Relaxed structures: SnPb3C2Ge2

Films of SnPb3C2Ge2 with (11-20) faces were cut to different thicknesses. Each has the bulk's composition, and bare surfaces. Indices refer to the conventional cell of the ordered crystal (P3m1). The in-plane lattice was held at the bulk's, and all atoms relaxed.

The (11-20) surface of SnPb3C2Ge2 (P3m1), 4.1 Å film, relaxed in PBE:
16
Lattice="13.781 0 0 0 7.125 0 0 0 15.0568" pbc="T T F"
Ge 6.825 3.376 5.817
Ge 3.334 5.547 5.998
C 10.191 5.386 6.963
Sn 4.496 3.439 7.133
C 13.491 3.614 7.064
Pb 0.841 5.494 7.214
Pb 11.317 3.511 7.251
Pb 8.047 5.258 7.447
Pb 8.047 1.695 7.61
Pb 0.841 1.931 7.843
Pb 11.317 7.073 7.806
Sn 4.496 7.001 7.924
C 13.491 0.052 7.993
C 10.191 1.824 8.094
Ge 3.334 1.985 9.059
Ge 6.825 6.939 9.24

The (11-20) surface of SnPb3C2Ge2 (P3m1), 10.3 Å film, relaxed in PBE:
40
Lattice="13.781 0 0 0 7.125 0 0 0 21.2272" pbc="T T F"
Ge 7.144 4.027 5.736
Ge 3.232 6.152 5.873
Pb 8.214 1.48 6.466
Sn 4.52 3.902 6.613
Pb 11.228 3.578 6.753
Pb 0.77 5.593 7.159
C 10.28 1.528 7.287
C 13.413 3.691 7.361
Pb 8.147 4.545 8.342
Sn 4.288 6.873 8.333
Ge 3.372 2.259 8.385
Ge 6.971 7.047 8.351
Pb 0.542 2.155 8.724
C 10.464 4.754 8.691
Pb 11.139 7.046 8.681
C 13.514 7.018 8.691
Pb 8.1 1.061 10.614
C 10.441 1.171 10.614
Sn 4.325 3.401 10.614
C 13.521 3.418 10.614
Pb 11.143 3.494 10.614
Ge 6.981 3.576 10.614
Pb 0.436 5.733 10.614
Ge 3.291 5.85 10.614
Pb 0.542 2.155 12.503
C 10.464 4.754 12.536
Pb 11.139 7.046 12.547
C 13.514 7.018 12.536
Ge 3.372 2.259 12.842
Pb 8.147 4.545 12.886
Sn 4.288 6.873 12.894
Ge 6.971 7.047 12.876
C 10.28 1.528 13.94
C 13.413 3.691 13.866
Pb 0.77 5.593 14.068
Pb 11.228 3.578 14.474
Sn 4.52 3.902 14.614
Pb 8.214 1.48 14.761
Ge 3.232 6.152 15.354
Ge 7.144 4.027 15.491
